Relaxed structures: SrHfO3

In SrHfO3, a fraction x of the Sr atoms was replaced by Mg. Every composition used one cell of 10 atoms with 2 of these sites, and the atoms and the lattice relaxed.

MgHfO3 (I4/mcm), unstable to distortion according to a learned potential, relaxed in PBEsol (VASP):
{"group": "I4/mcm", "cell": {"a": 5.512, "c": 7.933}, "sites": [["Hf", "4c", 0, 0, 0], ["Mg", "4b", 0, 0.5, 0.25], ["O", "4a", 0, 0, 0.25], ["O", "8h", 0.1608, 0.3392, 0]]}
